Relaxed structures: TiSn3O8

The amount of Al in TiSn3O8 was varied, by putting it in place of one Sn atom (site 2 of 2) in cells of 36 and 24 atoms. In each cell the atoms and the lattice relaxed.

Al substituting for Sn (site 2 of 2) in TiSn3O8 (Immm), 11.1% Al, relaxed in PBE:
36
Lattice="-4.7432 4.7432 0 4.7691 4.7691 0 0.0129 4.7562 -9.4411" pbc="T T T"
Al 0.013 4.756 -9.439
O 1.446 6.19 -9.354
O 3.349 8.092 -9.354
Sn 0.026 9.512 -9.437
O -0.895 5.665 -7.998
O -3.822 8.591 -7.998
Sn -2.359 7.128 -7.888
Ti 2.398 7.141 -7.937
O 0.978 8.561 -7.865
O -0.926 10.464 -7.865
Sn 0.013 4.756 -6.382
O 1.492 6.235 -6.379
O 3.303 8.046 -6.379
Sn 0.026 9.512 -6.268
O -1.453 8.033 -6.233
O 1.505 10.991 -6.233
O 0.966 3.804 -4.759
O -0.94 5.709 -4.759
Ti -2.359 7.128 -4.708
Sn 2.398 7.141 -4.734
O 0.952 8.587 -4.675
O -0.9 10.438 -4.675
Sn 0.013 4.756 -3.185
O -3.262 6.224 -3.208
O -1.455 8.031 -3.208
O -1.467 3.276 -3.062
O 1.493 6.236 -3.062
Sn 0.026 9.512 -3.04
O 0.943 3.826 -1.582
O -0.917 5.686 -1.582
Ti 2.398 7.141 -1.556
Sn -2.359 7.128 -1.538
O 3.842 5.696 -1.435
O 0.953 8.586 -1.435
O -1.454 3.289 -0.084
O 1.48 6.223 -0.084

Al substituting for Sn (site 2 of 2) in TiSn3O8 (Immm), 16.7% Al, relaxed in PBE:
24
Lattice="0 0 -6.2711 -4.7302 4.7302 0 4.7565 4.7565 0" pbc="T T T"
Al 0 0 -6.264
Sn 0.013 4.743 -6.269
O 1.427 1.427 -6.186
O 3.33 3.33 -6.186
O -0.902 0.902 -4.794
Ti 2.378 2.378 -4.773
O -3.829 3.829 -4.794
Sn -2.365 2.365 -4.717
O 0.965 3.792 -4.711
O -0.939 5.695 -4.711
O 1.475 1.475 -3.205
O 3.281 3.281 -3.205
Sn 0 0 -3.119
O -1.463 3.267 -3.063
Sn 0.013 4.743 -3.145
O 1.489 6.219 -3.063
Sn 2.378 2.378 -1.554
O 0.941 3.815 -1.568
O -0.915 5.672 -1.568
O -0.923 0.923 -1.458
Ti -2.365 2.365 -1.547
O -3.807 3.807 -1.458
O -1.451 3.279 -0.084
O 1.477 6.207 -0.084
